Computed properties of Au4CuSn3 (Pmm2)

This crystal was derived from Au4AgSn3 (Pmm2; itself made from AuSn by substitution) by replacing Ag by Cu.

r2SCAN: meta-GGA DFT, gave the structure
PBEsol: plane-wave DFT, relaxed for itself
PET-MAD-S 1.6: machine-learned potential, relaxed for itself

Computing times, on virtual CPUs of a shared AMD EPYC server
Method | k-points | One run
r2SCAN | 8×6×5 | 2.6 min on 1 CPU
PBEsol | 8×6×5 | 1.7 min on 1 CPU
r2SCAN+SOC | 8×6×5 | 2.6 min on 2 CPUs
HSE06 | 7×5×4 | 1.8 min on 4 CPUs
PET-MAD-S 1.6 | n/a | 1.1 s on 1 CPU
One run is the wall time to compute the 8-atom cell from scratch, at fixed geometry with those k-points, plus any analysis of its bands, orbitals and charges, which differs between methods.

The density of states is a broadened average over interpolated bands, and can be 20% or more from the value at the Fermi level itself.

The crystal is orthorhombic (Pmm2). Its primitive cell in JSON:
{"lattice_angstrom": [[0.0, 0.0, -4.3032], [0.0, 5.7198, 0.0], [6.9467, 0.0, 0.0]], "species": ["Cu", "Sn", "Sn", "Sn", "Au", "Au", "Au", "Au"], "fractional": [[0.0, 0.0, 0.6497], [0.0, 0.5, 0.3526], [0.5, 0.0, 0.1574], [0.5, 0.5, 0.842], [0.0, 0.2461, 0.9863], [0.0, 0.7539, 0.9863], [0.5, 0.2393, 0.5129], [0.5, 0.7607, 0.5129]]}

Property | r2SCAN | PBEsol | PET-MAD-S 1.6
Formation energy (eV/atom) | −0.031 | −0.075 | −0.007
Volume per atom (Å³) | 21.37 | 20.91 | 21.48
Bulk modulus (GPa) | n/a | n/a | 85
Density of states at E_F (states/eV per atom) | 0.33 | 0.34 | n/a
Highest phonon at Γ (cm⁻¹) | 176 | 181 | 180

It has no band gap in r2SCAN. It has none in HSE06 either.

At 0 K, r2SCAN finds no imaginary vibration at the zone centre, though PBEsol finds almost no stiffness against one strain.